Relaxed structures: Sr2HfRuO6

In Sr2HfRuO6, every Hf atom was replaced by Ti, Zr, Nb or Sn. Each began in the structure of Sr2HfRuO6, and the atoms and the lattice relaxed within its symmetry.

Sr2HfRuO6 (I4/m), spin-polarized, relaxed in vdW-DF (SIESTA):
{"group": "I4/m", "cell": {"a": 5.747, "c": 8.238}, "sites": [["Hf", "2a", 0, 0, 0], ["O", "4e", 0, 0, 0.2531], ["O", "8h", 0.207, 0.286, 0.5], ["Ru", "2b", 0, 0, 0.5], ["Sr", "4d", 0, 0.5, 0.25]]}

Sr2TiRuO6 (I4/m), spin-polarized, relaxed in vdW-DF (SIESTA):
{"group": "I4/m", "cell": {"a": 5.634, "c": 8.006}, "sites": [["O", "4e", 0, 0, 0.2479], ["O", "8h", 0.2263, 0.7306, 0], ["Ru", "2b", 0, 0, 0.5], ["Sr", "4d", 0, 0.5, 0.25], ["Ti", "2a", 0, 0, 0]]}

Sr2ZrRuO6 (I4/m), spin-polarized, relaxed in vdW-DF (SIESTA):
{"group": "I4/m", "cell": {"a": 5.765, "c": 8.268}, "sites": [["O", "4e", 0, 0, 0.2543], ["O", "8h", 0.2043, 0.2861, 0.5], ["Ru", "2b", 0, 0, 0.5], ["Sr", "4d", 0, 0.5, 0.25], ["Zr", "2a", 0, 0, 0]]}

Sr2NbRuO6 (I4/m), spin-polarized, relaxed in r2SCAN (VASP):
{"group": "I4/m", "cell": {"a": 5.609, "c": 8.009}, "sites": [["Nb", "2a", 0, 0, 0], ["O", "4e", 0, 0, 0.2473], ["O", "8h", 0.2178, 0.7224, 0], ["Ru", "2b", 0, 0, 0.5], ["Sr", "4d", 0, 0.5, 0.25]]}

Sr2NbRuO6 (I4/m), spin-polarized, relaxed in vdW-DF (SIESTA):
{"group": "I4/m", "cell": {"a": 5.709, "c": 8.151}, "sites": [["Nb", "2a", 0, 0, 0], ["O", "4e", 0, 0, 0.247], ["O", "8h", 0.2143, 0.7203, 0], ["Ru", "2b", 0, 0, 0.5], ["Sr", "4d", 0, 0.5, 0.25]]}

Sr2SnRuO6 (I4/m), spin-polarized, unstable to distortion according to a learned potential, relaxed in vdW-DF (SIESTA):
{"group": "I4/m", "cell": {"a": 5.752, "c": 8.365}, "sites": [["O", "4e", 0, 0, 0.2602], ["O", "8h", 0.1858, 0.3077, 0.5], ["Ru", "2b", 0, 0, 0.5], ["Sn", "2a", 0, 0, 0], ["Sr", "4d", 0, 0.5, 0.25]]}

Sr2TiRuO6 (I4/m), held on the lattice of Sr2HfRuO6, spin-polarized, relaxed in r2SCAN (VASP):
{"group": "I4/m", "cell": {"a": 5.643, "c": 8.078}, "sites": [["O", "4e", 0, 0, 0.2492], ["O", "8h", 0.2349, 0.7378, 0], ["Ru", "2b", 0, 0, 0.5], ["Sr", "4d", 0, 0.5, 0.25], ["Ti", "2a", 0, 0, 0]]}

Sr2TiRuO6 (I4/m), held on the lattice of Sr2HfRuO6, spin-polarized, relaxed in PBEsol (VASP):
{"group": "I4/m", "cell": {"a": 5.616, "c": 8.038}, "sites": [["O", "4e", 0, 0, 0.2496], ["O", "8h", 0.2334, 0.7357, 0], ["Ru", "2b", 0, 0, 0.5], ["Sr", "4d", 0, 0.5, 0.25], ["Ti", "2a", 0, 0, 0]]}

Sr2TiRuO6 (I4/m), held on the lattice of Sr2HfRuO6, spin-polarized, relaxed in vdW-DF (SIESTA):
{"group": "I4/m", "cell": {"a": 5.747, "c": 8.238}, "sites": [["O", "4e", 0, 0, 0.2484], ["O", "8h", 0.2269, 0.7316, 0], ["Ru", "2b", 0, 0, 0.5], ["Sr", "4d", 0, 0.5, 0.25], ["Ti", "2a", 0, 0, 0]]}
